Relaxed structures: Y3Cu2

In Y3Cu2, every Cu atom was replaced by Zn, Ag or Au. Each began in the structure of Y3Cu2, and the atoms and the lattice relaxed within its symmetry.

Y3Cu2 (Cmmm), relaxed in SOGGA (VASP):
{"group": "Cmmm", "cell": {"a": 4.42, "b": 14.019, "c": 3.712}, "sites": [["Cu", "4i", 0, 0.2033, 0], ["Y", "2a", 0, 0, 0], ["Y", "4j", 0, 0.3537, 0.5]]}

Y3Cu2 (Cmmm), relaxed in r2SCAN+SOC (our DFT code):
{"group": "Cmmm", "cell": {"a": 4.476, "b": 14.102, "c": 3.83}, "sites": [["Cu", "4i", 0, 0.2037, 0], ["Y", "2a", 0, 0, 0], ["Y", "4j", 0, 0.3521, 0.5]]}

Y3Cu2 (Cmmm), relaxed in HSE06 (our DFT code):
{"group": "Cmmm", "cell": {"a": 4.599, "b": 14.02, "c": 3.818}, "sites": [["Cu", "4i", 0, 0.2039, 0], ["Y", "2a", 0, 0, 0], ["Y", "4j", 0, 0.3537, 0.5]]}

Y3Zn2 (Cmmm), relaxed in PBEsol (our DFT code):
{"group": "Cmmm", "cell": {"a": 4.377, "b": 15.251, "c": 3.657}, "sites": [["Y", "2a", 0, 0, 0], ["Y", "4j", 0, 0.3627, 0.5], ["Zn", "4i", 0, 0.2013, 0]]}

Y3Zn2 (Cmmm), relaxed in SOGGA (VASP):
{"group": "Cmmm", "cell": {"a": 4.372, "b": 15.243, "c": 3.643}, "sites": [["Y", "2a", 0, 0, 0], ["Y", "4j", 0, 0.3627, 0.5], ["Zn", "4i", 0, 0.2016, 0]]}

Y3Zn2 (Cmmm), relaxed in r2SCAN+SOC (our DFT code):
{"group": "Cmmm", "cell": {"a": 4.381, "b": 15.335, "c": 3.826}, "sites": [["Y", "2a", 0, 0, 0], ["Y", "4j", 0, 0.3596, 0.5], ["Zn", "4i", 0, 0.2004, 0]]}

Y3Zn2 (Cmmm), relaxed in HSE06 (our DFT code):
{"group": "Cmmm", "cell": {"a": 4.456, "b": 15.503, "c": 3.786}, "sites": [["Y", "2a", 0, 0, 0], ["Y", "4j", 0, 0.3618, 0.5], ["Zn", "4i", 0, 0.2002, 0]]}

Y3Ag2 (Cmmm), relaxed in PBEsol (our DFT code):
{"group": "Cmmm", "cell": {"a": 4.854, "b": 14.396, "c": 3.633}, "sites": [["Ag", "4i", 0, 0.2002, 0], ["Y", "2a", 0, 0, 0], ["Y", "4j", 0, 0.366, 0.5]]}

Y3Ag2 (Cmmm), relaxed in SOGGA (VASP):
{"group": "Cmmm", "cell": {"a": 4.842, "b": 14.378, "c": 3.617}, "sites": [["Ag", "4i", 0, 0.2003, 0], ["Y", "2a", 0, 0, 0], ["Y", "4j", 0, 0.3658, 0.5]]}

Y3Ag2 (Cmmm), relaxed in r2SCAN+SOC (our DFT code):
{"group": "Cmmm", "cell": {"a": 4.889, "b": 14.537, "c": 3.76}, "sites": [["Ag", "4i", 0, 0.2, 0], ["Y", "2a", 0, 0, 0], ["Y", "4j", 0, 0.3628, 0.5]]}

Y3Ag2 (Cmmm), relaxed in HSE06 (our DFT code):
{"group": "Cmmm", "cell": {"a": 4.94, "b": 14.581, "c": 3.763}, "sites": [["Ag", "4i", 0, 0.2002, 0], ["Y", "2a", 0, 0, 0], ["Y", "4j", 0, 0.3629, 0.5]]}

Y3Au2 (Cmmm), relaxed in PBEsol (our DFT code):
{"group": "Cmmm", "cell": {"a": 4.627, "b": 14.99, "c": 3.699}, "sites": [["Au", "4i", 0, 0.192, 0], ["Y", "2a", 0, 0, 0], ["Y", "4j", 0, 0.3517, 0.5]]}

Y3Au2 (Cmmm), relaxed in SOGGA (VASP):
{"group": "Cmmm", "cell": {"a": 4.621, "b": 14.905, "c": 3.683}, "sites": [["Au", "4i", 0, 0.1928, 0], ["Y", "2a", 0, 0, 0], ["Y", "4j", 0, 0.3523, 0.5]]}

Y3Au2 (Cmmm), relaxed in r2SCAN+SOC (our DFT code):
{"group": "Cmmm", "cell": {"a": 4.576, "b": 15.369, "c": 3.776}, "sites": [["Au", "4i", 0, 0.19, 0], ["Y", "2a", 0, 0, 0], ["Y", "4j", 0, 0.3487, 0.5]]}

Y3Au2 (Cmmm), relaxed in HSE06 (our DFT code):
{"group": "Cmmm", "cell": {"a": 4.721, "b": 14.981, "c": 3.793}, "sites": [["Au", "4i", 0, 0.1932, 0], ["Y", "2a", 0, 0, 0], ["Y", "4j", 0, 0.3507, 0.5]]}

Y3Au2 (Cmmm), held on the lattice of Y3Cu2, relaxed in r2SCAN (our DFT code):
{"group": "Cmmm", "cell": {"a": 4.474, "b": 14.109, "c": 3.83}, "sites": [["Au", "4i", 0, 0.1942, 0], ["Y", "2a", 0, 0, 0], ["Y", "4j", 0, 0.3586, 0.5]]}

Y3Au2 (Cmmm), held on the lattice of Y3Cu2, relaxed in PBEsol (our DFT code):
{"group": "Cmmm", "cell": {"a": 4.423, "b": 14.039, "c": 3.727}, "sites": [["Au", "4i", 0, 0.1941, 0], ["Y", "2a", 0, 0, 0], ["Y", "4j", 0, 0.3613, 0.5]]}

Y3Au2 (Cmmm), held on the lattice of Y3Cu2, relaxed in SOGGA (VASP):
{"group": "Cmmm", "cell": {"a": 4.421, "b": 14.019, "c": 3.711}, "sites": [["Au", "4i", 0, 0.1945, 0], ["Y", "2a", 0, 0, 0], ["Y", "4j", 0, 0.361, 0.5]]}

Y3Au2 (Cmmm), held on the lattice of Y3Cu2, relaxed in r2SCAN+SOC (our DFT code):
{"group": "Cmmm", "cell": {"a": 4.476, "b": 14.101, "c": 3.83}, "sites": [["Au", "4i", 0, 0.1943, 0], ["Y", "2a", 0, 0, 0], ["Y", "4j", 0, 0.358, 0.5]]}

Y3Au2 (Cmmm), held on the lattice of Y3Cu2, relaxed in HSE06 (our DFT code):
{"group": "Cmmm", "cell": {"a": 4.599, "b": 14.019, "c": 3.819}, "sites": [["Au", "4i", 0, 0.196, 0], ["Y", "2a", 0, 0, 0], ["Y", "4j", 0, 0.3584, 0.5]]}
